Orthorhombic Mg6AgSb from first principles

Mg6AgSb was derived from Mg6CuSb (Amm2) by replacing Cu by Ag.

We optimised the atoms and lattice with plane-wave r2SCAN in our DFT code, keeping the symmetry. For comparison we relaxed it with PBEsol (our DFT code) and the machine-learned potential PET-OMat-S.

Computing times, on virtual CPUs of a shared Intel Xeon (Granite Rapids) server
Method | k-points | One run
r2SCAN (our DFT code) | 8×7×7 | 4.5 min on 2 CPUs
r2SCAN (VASP) | 8×7×7 | not given
PBEsol (our DFT code) | 8×7×7 | 2.9 min on 1 CPU
PET-OMat-S | n/a | under 1 s on 1 CPU
One run is the wall time to compute the 8-atom cell from scratch, at fixed geometry with those k-points, plus any analysis of its bands, orbitals and charges, which differs between methods.

The density of states is a broadened average over interpolated bands, and can be 20% or more from the value at the Fermi level itself.

The crystal is orthorhombic (Amm2). Its primitive cell in POSCAR format:
Mg6AgSb
1.0
5.0488 0 0
0 -3.0885 -5.6082
0 3.0885 -5.6082
Mg Ag Sb
6 1 1
Direct
0 0.6671 0.1654
0 0.1654 0.6671
0 0.6691 0.6691
0.5 0.8538 0.3382
0.5 0.3382 0.8538
0.5 0.8366 0.8366
0 0.1224 0.1224
0.5 0.3474 0.3474

Formation energy (eV/atom): r2SCAN gives −0.085, PBEsol gives −0.098, PET-OMat-S gives −0.093
Volume per atom (Å³): r2SCAN gives 21.86, PBEsol gives 21.48, PET-OMat-S gives 22.26
Bulk modulus (GPa): PET-OMat-S gives 36
Density of states at E_F (states/eV per atom): r2SCAN gives 0.30, PBEsol gives 0.37

It has no band gap in r2SCAN.

At 0 K, PET-OMat-S finds a vibration that is very soft or unstable.